Relaxed structures: Mg2TiGeO6

Biaxial strain was applied to Mg2TiGeO6 in the (0001) plane. Positive strain is tensile. Indices refer to the conventional cell of the ordered crystal (R3). The atoms and the rest of the lattice relaxed, so that the only stress is the imposed one.

Mg2TiGeO6 (R3), +0.5% biaxial strain in the (0001) plane, relaxed in PBEsol (VASP):
{"group": "R3", "cell": {"a": 5.042, "c": 13.718}, "sites": [["Ge", "3a", 0, 0, 0.1488], ["Mg", "3a", 0, 0, 0.3591], ["Mg", "3a", 0, 0, 0.6446], ["O", "9b", 0.0135, 0.6374, 0.4202], ["O", "9b", 0.0432, 0.3605, 0.911], ["Ti", "3a", 0, 0, 0.854]]}

Mg2TiGeO6 (R3), +1% biaxial strain in the (0001) plane, relaxed in PBEsol (VASP):
{"group": "R3", "cell": {"a": 5.067, "c": 13.673}, "sites": [["Ge", "3a", 0, 0, 0.1486], ["Mg", "3a", 0, 0, 0.3595], ["Mg", "3a", 0, 0, 0.6441], ["O", "9b", 0.0135, 0.637, 0.4202], ["O", "9b", 0.0438, 0.3604, 0.911], ["Ti", "3a", 0, 0, 0.8543]]}

Mg2TiGeO6 (R3), +1.5% biaxial strain in the (0001) plane, relaxed in PBEsol (VASP):
{"group": "R3", "cell": {"a": 5.092, "c": 13.629}, "sites": [["Ge", "3a", 0, 0, 0.8515], ["Mg", "3a", 0, 0, 0.3563], ["Mg", "3a", 0, 0, 0.6401], ["O", "9b", 0.0173, 0.3063, 0.7557], ["O", "9b", 0.0436, 0.6968, 0.9132], ["Ti", "3a", 0, 0, 0.1455]]}

Mg2TiGeO6 (R3), +1.5% biaxial strain in the (0001) plane, other dimensions held, relaxed in PBEsol (VASP):
{"group": "R3", "cell": {"a": 5.092, "c": 13.763}, "sites": [["Ge", "3a", 0, 0, 0.8512], ["Mg", "3a", 0, 0, 0.356], ["Mg", "3a", 0, 0, 0.6404], ["O", "9b", 0.0179, 0.3068, 0.7559], ["O", "9b", 0.0436, 0.6969, 0.9129], ["Ti", "3a", 0, 0, 0.146]]}
